Relaxed structures: Pb6CdSe7

In Pb6CdSe7, every Cd atom was replaced by Mg, Zn, Sn or Hg. Each began in the structure of Pb6CdSe7, and the atoms and the lattice relaxed within its symmetry.

Pb6CdSe7 (I4/mmm), relaxed in mBEEF (VASP):
{"group": "I4/mmm", "cell": {"a": 4.353, "c": 42.744}, "sites": [["Cd", "2b", 0, 0, 0.5], ["Pb", "4e", 0, 0, 0.0672], ["Pb", "4e", 0, 0, 0.2121], ["Pb", "4e", 0, 0, 0.3575], ["Se", "2a", 0, 0, 0], ["Se", "4e", 0, 0, 0.1426], ["Se", "4e", 0, 0, 0.2877], ["Se", "4e", 0, 0, 0.4353]]}

Pb6CdSe7 (I4/mmm), relaxed in PBE0+SOC (our DFT code):
{"group": "I4/mmm", "cell": {"a": 4.337, "c": 42.572}, "sites": [["Cd", "2b", 0, 0, 0.5], ["Pb", "4e", 0, 0, 0.0673], ["Pb", "4e", 0, 0, 0.2122], ["Pb", "4e", 0, 0, 0.3575], ["Se", "2a", 0, 0, 0], ["Se", "4e", 0, 0, 0.1429], ["Se", "4e", 0, 0, 0.2882], ["Se", "4e", 0, 0, 0.4358]]}

Pb6CdSe7 (I4/mmm), relaxed in optB88-vdW (CP2K):
{"group": "I4/mmm", "cell": {"a": 4.414, "c": 43.31}, "sites": [["Cd", "2b", 0, 0, 0.5], ["Pb", "4e", 0, 0, 0.0681], ["Pb", "4e", 0, 0, 0.2133], ["Pb", "4e", 0, 0, 0.3586], ["Se", "2a", 0, 0, 0], ["Se", "4e", 0, 0, 0.1423], ["Se", "4e", 0, 0, 0.2873], ["Se", "4e", 0, 0, 0.4348]]}

Pb6MgSe7 (I4/mmm), unstable to distortion according to a learned potential, relaxed in PBEsol (our DFT code):
{"group": "I4/mmm", "cell": {"a": 4.28, "c": 42.02}, "sites": [["Mg", "2b", 0, 0, 0.5], ["Pb", "4e", 0, 0, 0.0684], ["Pb", "4e", 0, 0, 0.2135], ["Pb", "4e", 0, 0, 0.359], ["Se", "2a", 0, 0, 0], ["Se", "4e", 0, 0, 0.1421], ["Se", "4e", 0, 0, 0.2873], ["Se", "4e", 0, 0, 0.4356]]}

Pb6MgSe7 (I4/mmm), unstable to distortion according to a learned potential, relaxed in HSE06 (our DFT code):
{"group": "I4/mmm", "cell": {"a": 4.329, "c": 42.541}, "sites": [["Mg", "2b", 0, 0, 0.5], ["Pb", "4e", 0, 0, 0.0673], ["Pb", "4e", 0, 0, 0.2127], ["Pb", "4e", 0, 0, 0.3584], ["Se", "2a", 0, 0, 0], ["Se", "4e", 0, 0, 0.1426], ["Se", "4e", 0, 0, 0.288], ["Se", "4e", 0, 0, 0.437]]}

Pb6ZnSe7 (I4/mmm), unstable to distortion according to a learned potential, relaxed in PBEsol (our DFT code):
{"group": "I4/mmm", "cell": {"a": 4.283, "c": 41.704}, "sites": [["Pb", "4e", 0, 0, 0.0669], ["Pb", "4e", 0, 0, 0.2132], ["Pb", "4e", 0, 0, 0.3597], ["Se", "2a", 0, 0, 0], ["Se", "4e", 0, 0, 0.1421], ["Se", "4e", 0, 0, 0.2882], ["Se", "4e", 0, 0, 0.4397], ["Zn", "2b", 0, 0, 0.5]]}

Pb6ZnSe7 (I4/mmm), unstable to distortion according to a learned potential, relaxed in HSE06 (our DFT code):
{"group": "I4/mmm", "cell": {"a": 4.342, "c": 42.415}, "sites": [["Pb", "4e", 0, 0, 0.0653], ["Pb", "4e", 0, 0, 0.2119], ["Pb", "4e", 0, 0, 0.3583], ["Se", "2a", 0, 0, 0], ["Se", "4e", 0, 0, 0.1428], ["Se", "4e", 0, 0, 0.289], ["Se", "4e", 0, 0, 0.441], ["Zn", "2b", 0, 0, 0.5]]}

Pb6SnSe7 (I4/mmm), relaxed in r2SCAN (our DFT code):
{"group": "I4/mmm", "cell": {"a": 4.354, "c": 43.098}, "sites": [["Pb", "4e", 0, 0, 0.0708], ["Pb", "4e", 0, 0, 0.2141], ["Pb", "4e", 0, 0, 0.3576], ["Se", "2a", 0, 0, 0], ["Se", "4e", 0, 0, 0.1427], ["Se", "4e", 0, 0, 0.2861], ["Se", "4e", 0, 0, 0.43], ["Sn", "2b", 0, 0, 0.5]]}

Pb6SnSe7 (I4/mmm), relaxed in PBEsol (our DFT code):
{"group": "I4/mmm", "cell": {"a": 4.3, "c": 42.571}, "sites": [["Pb", "4e", 0, 0, 0.071], ["Pb", "4e", 0, 0, 0.2143], ["Pb", "4e", 0, 0, 0.3577], ["Se", "2a", 0, 0, 0], ["Se", "4e", 0, 0, 0.1427], ["Se", "4e", 0, 0, 0.2861], ["Se", "4e", 0, 0, 0.43], ["Sn", "2b", 0, 0, 0.5]]}

Pb6SnSe7 (I4/mmm), relaxed in PBE0+SOC (our DFT code):
{"group": "I4/mmm", "cell": {"a": 4.341, "c": 42.97}, "sites": [["Pb", "4e", 0, 0, 0.0709], ["Pb", "4e", 0, 0, 0.2141], ["Pb", "4e", 0, 0, 0.3574], ["Se", "2a", 0, 0, 0], ["Se", "4e", 0, 0, 0.1428], ["Se", "4e", 0, 0, 0.2861], ["Se", "4e", 0, 0, 0.4301], ["Sn", "2b", 0, 0, 0.5]]}

Pb6SnSe7 (I4/mmm), relaxed in HSE06 (our DFT code):
{"group": "I4/mmm", "cell": {"a": 4.35, "c": 43.062}, "sites": [["Pb", "4e", 0, 0, 0.0708], ["Pb", "4e", 0, 0, 0.2141], ["Pb", "4e", 0, 0, 0.3575], ["Se", "2a", 0, 0, 0], ["Se", "4e", 0, 0, 0.1427], ["Se", "4e", 0, 0, 0.2861], ["Se", "4e", 0, 0, 0.43], ["Sn", "2b", 0, 0, 0.5]]}

Pb6HgSe7 (I4/mmm), unstable to distortion according to a learned potential, relaxed in PBEsol (our DFT code):
{"group": "I4/mmm", "cell": {"a": 4.294, "c": 42.066}, "sites": [["Hg", "2b", 0, 0, 0.5], ["Pb", "4e", 0, 0, 0.0687], ["Pb", "4e", 0, 0, 0.2136], ["Pb", "4e", 0, 0, 0.3588], ["Se", "2a", 0, 0, 0], ["Se", "4e", 0, 0, 0.1421], ["Se", "4e", 0, 0, 0.2869], ["Se", "4e", 0, 0, 0.4336]]}

Pb6HgSe7 (I4/mmm), unstable to distortion according to a learned potential, relaxed in mBEEF (VASP):
{"group": "I4/mmm", "cell": {"a": 4.366, "c": 42.606}, "sites": [["Hg", "2b", 0, 0, 0.5], ["Pb", "4e", 0, 0, 0.0669], ["Pb", "4e", 0, 0, 0.2121], ["Pb", "4e", 0, 0, 0.358], ["Se", "2a", 0, 0, 0], ["Se", "4e", 0, 0, 0.1424], ["Se", "4e", 0, 0, 0.2879], ["Se", "4e", 0, 0, 0.4352]]}

Pb6HgSe7 (I4/mmm), unstable to distortion according to a learned potential, relaxed in r2SCAN+rVV10 (our DFT code):
{"group": "I4/mmm", "cell": {"a": 4.324, "c": 42.297}, "sites": [["Hg", "2b", 0, 0, 0.5], ["Pb", "4e", 0, 0, 0.0682], ["Pb", "4e", 0, 0, 0.2134], ["Pb", "4e", 0, 0, 0.3587], ["Se", "2a", 0, 0, 0], ["Se", "4e", 0, 0, 0.1423], ["Se", "4e", 0, 0, 0.2873], ["Se", "4e", 0, 0, 0.434]]}

Pb6HgSe7 (I4/mmm), unstable to distortion according to a learned potential, relaxed in HSE06 (our DFT code):
{"group": "I4/mmm", "cell": {"a": 4.353, "c": 42.514}, "sites": [["Hg", "2b", 0, 0, 0.5], ["Pb", "4e", 0, 0, 0.0674], ["Pb", "4e", 0, 0, 0.2127], ["Pb", "4e", 0, 0, 0.3582], ["Se", "2a", 0, 0, 0], ["Se", "4e", 0, 0, 0.1425], ["Se", "4e", 0, 0, 0.2877], ["Se", "4e", 0, 0, 0.4352]]}

Pb6HgSe7 (I4/mmm), unstable to distortion according to a learned potential, relaxed in optB88-vdW (CP2K):
{"group": "I4/mmm", "cell": {"a": 4.418, "c": 43.4}, "sites": [["Hg", "2b", 0, 0, 0.5], ["Pb", "4e", 0, 0, 0.0686], ["Pb", "4e", 0, 0, 0.2134], ["Pb", "4e", 0, 0, 0.3585], ["Se", "2a", 0, 0, 0], ["Se", "4e", 0, 0, 0.1423], ["Se", "4e", 0, 0, 0.2869], ["Se", "4e", 0, 0, 0.4329]]}

Pb6MgSe7 (I4/mmm), held on the lattice of Pb6CdSe7, relaxed in r2SCAN (our DFT code):
{"group": "I4/mmm", "cell": {"a": 4.342, "c": 42.617}, "sites": [["Mg", "2b", 0, 0, 0.5], ["Pb", "4e", 0, 0, 0.0675], ["Pb", "4e", 0, 0, 0.2129], ["Pb", "4e", 0, 0, 0.3586], ["Se", "2a", 0, 0, 0], ["Se", "4e", 0, 0, 0.1426], ["Se", "4e", 0, 0, 0.2879], ["Se", "4e", 0, 0, 0.4369]]}

Pb6MgSe7 (I4/mmm), held on the lattice of Pb6CdSe7, relaxed in PBEsol (our DFT code):
{"group": "I4/mmm", "cell": {"a": 4.286, "c": 42.096}, "sites": [["Mg", "2b", 0, 0, 0.5], ["Pb", "4e", 0, 0, 0.0684], ["Pb", "4e", 0, 0, 0.2135], ["Pb", "4e", 0, 0, 0.359], ["Se", "2a", 0, 0, 0], ["Se", "4e", 0, 0, 0.1421], ["Se", "4e", 0, 0, 0.2873], ["Se", "4e", 0, 0, 0.4357]]}

Pb6MgSe7 (I4/mmm), held on the lattice of Pb6CdSe7, relaxed in HSE06 (our DFT code):
{"group": "I4/mmm", "cell": {"a": 4.342, "c": 42.58}, "sites": [["Mg", "2b", 0, 0, 0.5], ["Pb", "4e", 0, 0, 0.0672], ["Pb", "4e", 0, 0, 0.2126], ["Pb", "4e", 0, 0, 0.3583], ["Se", "2a", 0, 0, 0], ["Se", "4e", 0, 0, 0.1426], ["Se", "4e", 0, 0, 0.2881], ["Se", "4e", 0, 0, 0.4371]]}
